Tetragonal Ga2Al3NAs4 from first principles

This crystal was modelled from Ga2Al3PAs4 (I-4m2; itself made from AlAs by substitution) by replacing P by N.

We optimised the atoms and lattice with plane-wave PBEsol in VASP, keeping the symmetry. We then ran r2SCAN (VASP) on the result. For comparison we relaxed it with the machine-learned potential PET-OMat-S.

Computing times, on virtual CPUs of a shared server
Method | k-points | One run
PBEsol (VASP) | 6×6×6 | 2.4 min on 1 CPU
r2SCAN (VASP) | 6×6×6 | 3.8 min on 2 CPUs
PET-OMat-S | n/a | under 1 s on 1 CPU
One run is the wall time to compute the 10-atom cell from scratch, at fixed geometry with those k-points, plus any analysis of its bands, orbitals and charges, which differs between methods.

{"space_group": "I-4m2 (No. 119)", "abc_angstrom": [3.859, 3.859, 26.201], "angles": [90, 90, 90], "sites": [["Al", "4e", 0, 0, 0.223], ["Al", "2a", 0, 0, 0], ["N", "2d", 0.5, 0, 0.25], ["Ga", "4e", 0, 0, 0.3881], ["As", "4f", 0, 0.5, 0.167], ["As", "4f", 0.5, 0, 0.0561]]}

Ga has 4 As at 2.41 to 2.42 Å.

Property | Method and value
Band gap (eV) | PBEsol gives 0.40, r2SCAN gives 0.85
Formation energy (eV/atom) | PBEsol gives −0.404, PET-OMat-S gives −0.410
Volume per atom (Å³) | PBEsol gives 19.51, PET-OMat-S gives 20.19
Bulk modulus (GPa) | PET-OMat-S gives 76
Harmonic-mean electron mass (m_e) | PBEsol gives 0.057
Harmonic-mean hole mass (m_e) | PBEsol gives 0.13

In PBEsol the gap is direct; the valence edge is mainly As p.

At 0 K, PET-OMat-S finds no imaginary vibration in a supercell of 40 atoms.